Relaxed structures: WMoSi4

Films of WMoSi4 were cut with (010) or (100) faces. Each has the bulk's composition, and bare surfaces. Indices refer to the conventional cell of the ordered crystal (Cmmm). On the tetragonal axes of the simpler crystal in which Mo and W aren't told apart, (010) is of the type {001} and (100) is of the type {110}. The in-plane lattice was held at the bulk's, and all atoms relaxed.

The (100) surface of WMoSi4 (Cmmm), 9.1 Å film, relaxed in PBEsol (VASP):
24
Lattice="4.5226 0 0 0 7.8219 0 0 0 19.7895" pbc="T T F"
Si 0 1.271 6.483
Si 2.261 2.646 6.486
Si 2.261 5.176 6.486
Si 0 6.551 6.483
Mo 2.261 0 6.607
W 0 3.911 6.611
Si 2.261 1.298 8.747
Si 2.261 6.524 8.747
W 0 0 8.777
Si 0 2.616 8.751
Mo 2.261 3.911 8.787
Si 0 5.206 8.751
Mo 2.261 0 11.003
Si 0 1.295 11.039
Si 2.261 2.613 11.042
W 0 3.911 11.012
Si 2.261 5.209 11.042
Si 0 6.527 11.039
W 0 0 13.178
Mo 2.261 3.911 13.183
Si 2.261 1.265 13.304
Si 0 2.64 13.306
Si 0 5.182 13.306
Si 2.261 6.557 13.304
